Relaxed structures: PbSiO4

In PbSiO4, a fraction x of the Si atoms was replaced by Ge. Every composition used one cell of 12 atoms with 2 of these sites, and the atoms and the lattice relaxed.

PbGeO4 (Pmn21), relaxed in LDA (Quantum ESPRESSO):
{"group": "Pmn2_1", "cell": {"a": 3.117, "b": 9.55, "c": 4.581}, "sites": [["Ge", "2a", 0, 0.1078, 0.0005], ["O", "2a", 0, 0.2559, 0.7358], ["O", "2a", 0, 0.4581, 0.283], ["O", "2a", 0, 0.8092, 0.6812], ["O", "2a", 0, 0.9743, 0.2953], ["Pb", "2a", 0, 0.6439, 0.0041]]}
